Mg2PtRhCu4 (I4/mmm)

This crystal was built from MgRhCu2 (P4/mmm) by replacing 50% of the Rh by Pt in an ordered pattern.

We optimised the atoms and lattice with plane-wave r2SCAN in our DFT code, keeping the symmetry. We then ran RPA@r2SCAN (VASP) on the result. For comparison we relaxed it with the hybrid HSE06 (our DFT code) and PBEsol (our DFT code).

Computing times, on virtual CPUs of a shared AMD EPYC server
Method | k-points | One run
r2SCAN (our DFT code) | 10×10×10 | 75 s on 1 CPU
PBEsol (our DFT code) | 10×10×10 | 43 s on 1 CPU
rMS-RPBEl (VASP) | 10×10×10 | not given
r2SCAN+SOC (our DFT code) | 10×10×10 | 81 s on 2 CPUs
HSE06 (our DFT code) | 8×8×8 | 47 s on 8 CPUs
RPA@r2SCAN (VASP) | n/a | not given
One run is the wall time to compute the 8-atom cell from scratch, at fixed geometry with those k-points, plus any analysis of its bands, orbitals and charges, which differs between methods. The RPA's time for a cell covers about twenty starts of its program, on the primitive cell and several k-meshes, which count as one run.

The RPA's numerical error is about 5 meV per atom in a crystal with a clear gap and 15 in one without, or at times three times that, so it doesn't resolve smaller differences. HSE06 tends to make a metal's bands too wide and its moments too large, so a GGA is often nearer to measurement. The density of states is a broadened average over interpolated bands, and can be 20% or more from the value at the Fermi level itself.

The crystal is tetragonal (I4/mmm). Its primitive cell in extended XYZ format, in Å:
8
Lattice="-3.732 3.732 0 -3.732 -3.732 0 3.732 0 3.8444" pbc="T T T"
Mg 0 0 0
Mg -3.732 0 0
Cu 0 1.866 1.922
Cu 0 -1.866 1.922
Cu 1.866 0 1.922
Cu -1.866 0 1.922
Pt -1.866 -1.866 0
Rh -1.866 1.866 0

Property | Method and value
Formation energy (eV/atom) | r2SCAN gives −0.292, HSE06 gives −0.359, PBEsol gives −0.264, RPA@r2SCAN gives −0.286
Volume per atom (Å³) | r2SCAN gives 13.39, HSE06 gives 13.65, PBEsol gives 13.24
Bulk modulus (GPa) | PBEsol gives 147
Density of states within 0.4 eV of E_F (states/eV per atom) | r2SCAN gives 0.32, HSE06 gives 0.22, PBEsol gives 0.36
Shear modulus (GPa) | PBEsol gives 66
Debye temperature from elasticity (K) | PBEsol gives 372

It has no band gap in r2SCAN. It has none in HSE06 either.

At 0 K, r2SCAN finds no imaginary vibration at the zone centre. In RPA@r2SCAN (VASP), at the r2SCAN geometry, this crystal's energy of mixing from MgRhCu2 and MgPtCu2 in the P4/mmm structure is 10.7 meV/atom.